Relaxed structures: CaPdIn

In CaPdIn, one Pd atom in 9 (next to 3 Ca and 6 In) was replaced by Li, Pt or Au. All runs used one cell of 27 atoms, in which the atoms and the lattice relaxed.

CaPdIn (P31m), relaxed in r2SCAN:
{"group": "P31m", "cell": {"a": 7.512, "c": 4.15}, "sites": [["Ca", "3c", 0, 0.4089, 0.9997], ["In", "3c", 0, 0.7463, 0.5], ["Pd", "1a", 0, 0, 0.0001], ["Pd", "2b", "1/3", "2/3", 0.5003]]}

CaPdIn (P31m), relaxed in PBEsol:
{"group": "P31m", "cell": {"a": 7.452, "c": 4.105}, "sites": [["Ca", "3c", 0, 0.4085, 0.9997], ["In", "3c", 0, 0.7452, 0.5], ["Pd", "1a", 0, 0, 0.0001], ["Pd", "2b", "1/3", "2/3", 0.5004]]}

CaPdIn (P31m), relaxed in HSE06:
{"group": "P31m", "cell": {"a": 7.542, "c": 4.181}, "sites": [["Ca", "3c", 0, 0.4091, 0.9997], ["In", "3c", 0, 0.7473, 0.5001], ["Pd", "1a", 0, 0, 0.0002], ["Pd", "2b", "1/3", "2/3", 0.5002]]}

CaPdIn (P31m), relaxed in HSEsol:
{"group": "P31m", "cell": {"a": 7.447, "c": 4.132}, "sites": [["Ca", "3c", 0, 0.4095, 0.9997], ["In", "3c", 0, 0.7475, 0.5001], ["Pd", "1a", 0, 0, 0.0002], ["Pd", "2b", "1/3", "2/3", 0.5002]]}

Li substituting for Pd (next to 3 Ca and 6 In) in CaPdIn (P31m), 1 in 9, relaxed in r2SCAN:
{"group": "R3m", "cell": {"a": 13.033, "c": 12.482}, "sites": [["Ca", "9b", 0.0541, 0.5271, 0.666], ["Ca", "9b", 0.0581, 0.5291, 0.3352], ["Ca", "9b", 0.0652, 0.5326, 0.9993], ["In", "9b", 0.1657, 0.0828, 0.1651], ["In", "9b", 0.1681, 0.0841, 0.5044], ["In", "9b", 0.1751, 0.0875, 0.8302], ["Li", "3a", 0, 0, 0.9915], ["Pd", "3a", 0, 0, 0.3378], ["Pd", "3a", 0, 0, 0.6707], ["Pd", "18c", 0.0001, 0.3354, 0.8333]]}

Li substituting for Pd (next to 3 Ca and 6 In) in CaPdIn (P31m), 1 in 9, relaxed in PBEsol:
{"group": "R3m", "cell": {"a": 12.923, "c": 12.35}, "sites": [["Ca", "9b", 0.0542, 0.5271, 0.6662], ["Ca", "9b", 0.0587, 0.5294, 0.3351], ["Ca", "9b", 0.0649, 0.5324, 0.9992], ["In", "9b", 0.167, 0.0835, 0.1651], ["In", "9b", 0.1685, 0.0843, 0.5039], ["In", "9b", 0.175, 0.0875, 0.8308], ["Li", "3a", 0, 0, 0.9925], ["Pd", "3a", 0, 0, 0.3365], ["Pd", "3a", 0, 0, 0.6707], ["Pd", "18c", 0, 0.3351, 0.8333]]}

Li substituting for Pd (next to 3 Ca and 6 In) in CaPdIn (P31m), 1 in 9, relaxed in HSE06:
{"group": "R3m", "cell": {"a": 13.092, "c": 12.569}, "sites": [["Ca", "9b", 0.0543, 0.5272, 0.6658], ["Ca", "9b", 0.0571, 0.5286, 0.3348], ["Ca", "9b", 0.0654, 0.5327, 0.9999], ["In", "9b", 0.1641, 0.0821, 0.1661], ["In", "9b", 0.1687, 0.0843, 0.5048], ["In", "9b", 0.1739, 0.0869, 0.8287], ["Li", "3a", 0, 0, 0.9914], ["Pd", "3a", 0, 0, 0.3397], ["Pd", "3a", 0, 0, 0.669], ["Pd", "18c", 0.0008, 0.3357, 0.8333]]}

Li substituting for Pd (next to 3 Ca and 6 In) in CaPdIn (P31m), 1 in 9, relaxed in HSEsol:
{"group": "R3m", "cell": {"a": 12.941, "c": 12.394}, "sites": [["Ca", "9b", 0.054, 0.527, 0.6656], ["Ca", "9b", 0.0568, 0.5284, 0.3348], ["Ca", "9b", 0.0657, 0.5329, 0], ["In", "9b", 0.1636, 0.0818, 0.166], ["In", "9b", 0.1689, 0.0844, 0.5054], ["In", "9b", 0.1746, 0.0873, 0.8282], ["Li", "3a", 0, 0, 0.9901], ["Pd", "3a", 0, 0, 0.3403], ["Pd", "3a", 0, 0, 0.6695], ["Pd", "18c", 0.0012, 0.3362, 0.8333]]}

Pt substituting for Pd (next to 3 Ca and 6 In) in CaPdIn (P31m), 1 in 9, relaxed in r2SCAN:
{"group": "R3m", "cell": {"a": 13.025, "c": 12.414}, "sites": [["Ca", "9b", 0.0602, 0.5301, 0.001], ["Ca", "9b", 0.0607, 0.5304, 0.3325], ["Ca", "9b", 0.0638, 0.5319, 0.6668], ["In", "9b", 0.1679, 0.084, 0.8321], ["In", "9b", 0.1692, 0.0846, 0.1684], ["In", "9b", 0.1714, 0.0857, 0.4993], ["Pd", "3a", 0, 0, 0.3352], ["Pd", "3a", 0, 0, 0.6636], ["Pd", "18c", 0.0001, 0.3342, 0.4999], ["Pt", "3a", 0, 0, 0.0009]]}

Pt substituting for Pd (next to 3 Ca and 6 In) in CaPdIn (P31m), 1 in 9, relaxed in PBEsol:
{"group": "R3m", "cell": {"a": 12.92, "c": 12.29}, "sites": [["Ca", "9b", 0.0606, 0.5303, 0.0008], ["Ca", "9b", 0.0609, 0.5305, 0.3327], ["Ca", "9b", 0.0638, 0.5319, 0.6669], ["In", "9b", 0.1689, 0.0845, 0.8321], ["In", "9b", 0.1701, 0.085, 0.1684], ["In", "9b", 0.1718, 0.0859, 0.4994], ["Pd", "3a", 0, 0, 0.335], ["Pd", "3a", 0, 0, 0.664], ["Pd", "18c", 0.0001, 0.3341, 0.4999], ["Pt", "3a", 0, 0, 0.0008]]}

Pt substituting for Pd (next to 3 Ca and 6 In) in CaPdIn (P31m), 1 in 9, relaxed in HSE06:
{"group": "R3m", "cell": {"a": 13.071, "c": 12.51}, "sites": [["Ca", "9b", 0.0598, 0.5299, 0.0012], ["Ca", "9b", 0.0605, 0.5302, 0.3325], ["Ca", "9b", 0.0635, 0.5317, 0.6667], ["In", "9b", 0.1668, 0.0834, 0.8325], ["In", "9b", 0.1682, 0.0841, 0.1681], ["In", "9b", 0.1708, 0.0854, 0.4993], ["Pd", "3a", 0, 0, 0.3354], ["Pd", "3a", 0, 0, 0.6633], ["Pd", "18c", 0.0001, 0.3342, 0.4999], ["Pt", "3a", 0, 0, 0.001]]}

Pt substituting for Pd (next to 3 Ca and 6 In) in CaPdIn (P31m), 1 in 9, relaxed in HSEsol:
{"group": "R3m", "cell": {"a": 12.914, "c": 12.358}, "sites": [["Ca", "9b", 0.0597, 0.5299, 0.0012], ["Ca", "9b", 0.06, 0.53, 0.3324], ["Ca", "9b", 0.0633, 0.5316, 0.6667], ["In", "9b", 0.1668, 0.0834, 0.832], ["In", "9b", 0.1682, 0.0841, 0.1685], ["In", "9b", 0.171, 0.0855, 0.4994], ["Pd", "3a", 0, 0, 0.3358], ["Pd", "3a", 0, 0, 0.663], ["Pd", "18c", 0.0001, 0.3344, 0.4999], ["Pt", "3a", 0, 0, 0.001]]}

Au substituting for Pd (next to 3 Ca and 6 In) in CaPdIn (P31m), 1 in 9, relaxed in r2SCAN:
{"group": "R3m", "cell": {"a": 13.069, "c": 12.433}, "sites": [["Au", "3a", 0, 0, 0.9996], ["Ca", "9b", 0.0591, 0.5296, 0.3323], ["Ca", "9b", 0.0621, 0.531, 0.0007], ["Ca", "9b", 0.0623, 0.5312, 0.6674], ["In", "9b", 0.1707, 0.0854, 0.1718], ["In", "9b", 0.1708, 0.0854, 0.8275], ["In", "9b", 0.1718, 0.0859, 0.5005], ["Pd", "3a", 0, 0, 0.3368], ["Pd", "3a", 0, 0, 0.6632], ["Pd", "18c", 0.001, 0.3337, 0.8333]]}

Au substituting for Pd (next to 3 Ca and 6 In) in CaPdIn (P31m), 1 in 9, relaxed in PBEsol:
{"group": "R3m", "cell": {"a": 12.96, "c": 12.305}, "sites": [["Au", "3a", 0, 0, 0.9995], ["Ca", "9b", 0.0593, 0.5296, 0.3324], ["Ca", "9b", 0.0622, 0.5311, 0.6674], ["Ca", "9b", 0.0623, 0.5312, 0.0006], ["In", "9b", 0.1714, 0.0857, 0.1717], ["In", "9b", 0.1716, 0.0858, 0.8276], ["In", "9b", 0.1722, 0.0861, 0.5006], ["Pd", "3a", 0, 0, 0.3366], ["Pd", "3a", 0, 0, 0.6635], ["Pd", "18c", 0.0008, 0.3337, 0.8333]]}

Au substituting for Pd (next to 3 Ca and 6 In) in CaPdIn (P31m), 1 in 9, relaxed in HSE06:
{"group": "R3m", "cell": {"a": 13.105, "c": 12.556}, "sites": [["Au", "3a", 0, 0, 0.9991], ["Ca", "9b", 0.0585, 0.5293, 0.3323], ["Ca", "9b", 0.0613, 0.5307, 0.6672], ["Ca", "9b", 0.0619, 0.5309, 0.0008], ["In", "9b", 0.1693, 0.0846, 0.1717], ["In", "9b", 0.1699, 0.085, 0.8273], ["In", "9b", 0.1709, 0.0855, 0.5008], ["Pd", "3a", 0, 0, 0.3372], ["Pd", "3a", 0, 0, 0.6632], ["Pd", "18c", 0.0012, 0.3339, 0.8334]]}

Au substituting for Pd (next to 3 Ca and 6 In) in CaPdIn (P31m), 1 in 9, relaxed in HSEsol:
{"group": "R3m", "cell": {"a": 12.943, "c": 12.402}, "sites": [["Au", "3a", 0, 0, 0.999], ["Ca", "9b", 0.058, 0.529, 0.3323], ["Ca", "9b", 0.061, 0.5305, 0.6671], ["Ca", "9b", 0.0616, 0.5308, 0.001], ["In", "9b", 0.169, 0.0845, 0.1717], ["In", "9b", 0.1697, 0.0849, 0.8272], ["In", "9b", 0.1712, 0.0856, 0.5009], ["Pd", "3a", 0, 0, 0.3377], ["Pd", "3a", 0, 0, 0.6628], ["Pd", "18c", 0.0014, 0.334, 0.8334]]}
